Relaxed structures: TaMo7

In TaMo7, one Mo atom in 28 (site 2 of 4) was replaced by V or W. All runs used one cell of 32 atoms, in which the atoms and the lattice relaxed.

TaMo7 (R-3m), relaxed in r2SCAN+SOC:
{"group": "R-3m", "cell": {"a": 4.48, "c": 21.934}, "sites": [["Mo", "3b", 0, 0, 0.5], ["Mo", "6c", 0, 0, 0.1264], ["Mo", "6c", 0, 0, 0.2498], ["Mo", "6c", 0, 0, 0.3765], ["Ta", "3a", 0, 0, 0]]}

TaMo7 (R-3m), relaxed in HSE06:
{"group": "R-3m", "cell": {"a": 4.46, "c": 21.836}, "sites": [["Mo", "3b", 0, 0, 0.5], ["Mo", "6c", 0, 0, 0.1266], ["Mo", "6c", 0, 0, 0.2497], ["Mo", "6c", 0, 0, 0.3767], ["Ta", "3a", 0, 0, 0]]}

V substituting for Mo (site 2 of 4) in TaMo7 (R-3m), 1 in 28, relaxed in r2SCAN:
{"group": "R3m", "cell": {"a": 8.943, "c": 21.895}, "sites": [["Mo", "3a", 0, 0, 0.1265], ["Mo", "3a", 0, 0, 0.2497], ["Mo", "3a", 0, 0, 0.3764], ["Mo", "3a", 0, 0, 0.5], ["Mo", "3a", 0, 0, 0.6236], ["Mo", "3a", 0, 0, 0.7507], ["Mo", "9b", 0.0001, 0.5, 0.8736], ["Mo", "9b", 0.0014, 0.5007, 0.6233], ["Mo", "9b", 0.0015, 0.5008, 0.5001], ["Mo", "9b", 0.1667, 0.3334, 0.0835], ["Mo", "9b", 0.1668, 0.3335, 0.7099], ["Mo", "9b", 0.1673, 0.3347, 0.583], ["Mo", "9b", 0.1674, 0.3347, 0.46], ["Ta", "3a", 0, 0, 0.9997], ["Ta", "9b", 0.0001, 0.5, 0], ["V", "3a", 0, 0, 0.8732]]}

V substituting for Mo (site 2 of 4) in TaMo7 (R-3m), 1 in 28, relaxed in PBEsol:
{"group": "R3m", "cell": {"a": 8.883, "c": 21.759}, "sites": [["Mo", "3a", 0, 0, 0.2492], ["Mo", "3a", 0, 0, 0.3763], ["Mo", "3a", 0, 0, 0.5], ["Mo", "3a", 0, 0, 0.6237], ["Mo", "3a", 0, 0, 0.7503], ["Mo", "3a", 0, 0, 0.8736], ["Mo", "9b", 0.0001, 0.5, 0.2497], ["Mo", "9b", 0.0002, 0.5001, 0.6235], ["Mo", "9b", 0.0013, 0.5007, 0.8734], ["Mo", "9b", 0.0015, 0.5007, 0.7505], ["Mo", "9b", 0.1667, 0.3334, 0.4596], ["Mo", "9b", 0.1673, 0.3346, 0.7099], ["Mo", "9b", 0.1675, 0.335, 0.8332], ["Ta", "3a", 0, 0, 0.0003], ["Ta", "9b", 0.1667, 0.3334, 0.3333], ["V", "3a", 0, 0, 0.1267]]}

V substituting for Mo (site 2 of 4) in TaMo7 (R-3m), 1 in 28, relaxed in r2SCAN+SOC:
{"group": "R3m", "cell": {"a": 8.944, "c": 21.894}, "sites": [["Mo", "3a", 0, 0, 0.1265], ["Mo", "3a", 0, 0, 0.2498], ["Mo", "3a", 0, 0, 0.3764], ["Mo", "3a", 0, 0, 0.5], ["Mo", "3a", 0, 0, 0.6236], ["Mo", "3a", 0, 0, 0.7506], ["Mo", "9b", 0.0001, 0.5, 0.8736], ["Mo", "9b", 0.0014, 0.5007, 0.6233], ["Mo", "9b", 0.0015, 0.5008, 0.5001], ["Mo", "9b", 0.1667, 0.3334, 0.0835], ["Mo", "9b", 0.1668, 0.3335, 0.7099], ["Mo", "9b", 0.1673, 0.3347, 0.583], ["Mo", "9b", 0.1674, 0.3347, 0.46], ["Ta", "3a", 0, 0, 0.9997], ["Ta", "9b", 0.0001, 0.5, 0], ["V", "3a", 0, 0, 0.8732]]}

V substituting for Mo (site 2 of 4) in TaMo7 (R-3m), 1 in 28, relaxed in HSE06:
{"group": "R3m", "cell": {"a": 8.909, "c": 21.782}, "sites": [["Mo", "3a", 0, 0, 0.1267], ["Mo", "3a", 0, 0, 0.2497], ["Mo", "3a", 0, 0, 0.3766], ["Mo", "3a", 0, 0, 0.5], ["Mo", "3a", 0, 0, 0.6233], ["Mo", "3a", 0, 0, 0.7509], ["Mo", "9b", 0.0001, 0.5, 0.7502], ["Mo", "9b", 0.0001, 0.5, 0.8734], ["Mo", "9b", 0.0013, 0.5006, 0.6231], ["Mo", "9b", 0.0015, 0.5008, 0.5001], ["Mo", "9b", 0.1668, 0.3335, 0.7101], ["Mo", "9b", 0.1673, 0.3346, 0.4603], ["Mo", "9b", 0.1673, 0.3347, 0.5829], ["Ta", "3a", 0, 0, 0.9996], ["Ta", "9b", 0.1667, 0.3334, 0.3333], ["V", "3a", 0, 0, 0.8728]]}

W substituting for Mo (site 2 of 4) in TaMo7 (R-3m), 1 in 28, relaxed in r2SCAN:
{"group": "R3m", "cell": {"a": 8.96, "c": 21.941}, "sites": [["Mo", "3a", 0, 0, 0.1235], ["Mo", "3a", 0, 0, 0.25], ["Mo", "3a", 0, 0, 0.6264], ["Mo", "3a", 0, 0, 0.7498], ["Mo", "3a", 0, 0, 0.8764], ["Mo", "3a", 0, 0, 0], ["Mo", "9b", 0, 0.5, 0.3737], ["Mo", "9b", 0.0001, 0.5, 0.8765], ["Mo", "9b", 0.0002, 0.5001, 0.7498], ["Mo", "9b", 0.0003, 0.5001, 0.1235], ["Mo", "9b", 0.1667, 0.3334, 0.9597], ["Mo", "9b", 0.1668, 0.3335, 0.5835], ["Mo", "9b", 0.1668, 0.3336, 0.3333], ["Ta", "3a", 0, 0, 0.5003], ["Ta", "9b", 0.0001, 0.5001, 0.5], ["W", "3a", 0, 0, 0.3735]]}

W substituting for Mo (site 2 of 4) in TaMo7 (R-3m), 1 in 28, relaxed in PBEsol:
{"group": "R3m", "cell": {"a": 8.9, "c": 21.802}, "sites": [["Mo", "3a", 0, 0, 0.2499], ["Mo", "3a", 0, 0, 0.3764], ["Mo", "3a", 0, 0, 0.5], ["Mo", "3a", 0, 0, 0.6237], ["Mo", "3a", 0, 0, 0.7503], ["Mo", "3a", 0, 0, 0.8737], ["Mo", "9b", 0.0002, 0.5001, 0.2497], ["Mo", "9b", 0.0003, 0.5002, 0.5001], ["Mo", "9b", 0.1667, 0.3333, 0.4596], ["Mo", "9b", 0.1667, 0.3334, 0.957], ["Mo", "9b", 0.1667, 0.3334, 0.207], ["Mo", "9b", 0.1668, 0.3335, 0.7097], ["Mo", "9b", 0.1668, 0.3336, 0.0836], ["Ta", "3a", 0, 0, 0.9996], ["Ta", "9b", 0.1667, 0.3335, 0.3333], ["W", "3a", 0, 0, 0.1264]]}

W substituting for Mo (site 2 of 4) in TaMo7 (R-3m), 1 in 28, relaxed in r2SCAN+SOC:
{"group": "R3m", "cell": {"a": 8.96, "c": 21.942}, "sites": [["Mo", "3a", 0, 0, 0.1264], ["Mo", "3a", 0, 0, 0.2498], ["Mo", "3a", 0, 0, 0.3764], ["Mo", "3a", 0, 0, 0.5], ["Mo", "3a", 0, 0, 0.6235], ["Mo", "3a", 0, 0, 0.75], ["Mo", "9b", 0, 0.5, 0.8737], ["Mo", "9b", 0, 0.5, 0.3765], ["Mo", "9b", 0.0002, 0.5001, 0.2498], ["Mo", "9b", 0.0003, 0.5002, 0.6235], ["Mo", "9b", 0.1667, 0.3334, 0.4597], ["Mo", "9b", 0.1668, 0.3335, 0.0835], ["Mo", "9b", 0.1668, 0.3336, 0.8333], ["Ta", "3a", 0, 0, 0.0004], ["Ta", "9b", 0.0001, 0.5001, 0], ["W", "3a", 0, 0, 0.8735]]}

W substituting for Mo (site 2 of 4) in TaMo7 (R-3m), 1 in 28, relaxed in HSE06:
{"group": "R3m", "cell": {"a": 8.921, "c": 21.846}, "sites": [["Mo", "3a", 0, 0, 0.1266], ["Mo", "3a", 0, 0, 0.2498], ["Mo", "3a", 0, 0, 0.3767], ["Mo", "3a", 0, 0, 0.5], ["Mo", "3a", 0, 0, 0.6233], ["Mo", "3a", 0, 0, 0.75], ["Mo", "9b", 0, 0.5, 0.8734], ["Mo", "9b", 0.0001, 0.5, 0.3767], ["Mo", "9b", 0.0001, 0.5, 0.1266], ["Mo", "9b", 0.0003, 0.5001, 0.6233], ["Mo", "9b", 0.0004, 0.5002, 0.2498], ["Mo", "9b", 0.1668, 0.3336, 0.0836], ["Mo", "9b", 0.1669, 0.3338, 0.8332], ["Ta", "3a", 0, 0, 0.0005], ["Ta", "9b", 0.0002, 0.5001, 0], ["W", "3a", 0, 0, 0.8733]]}
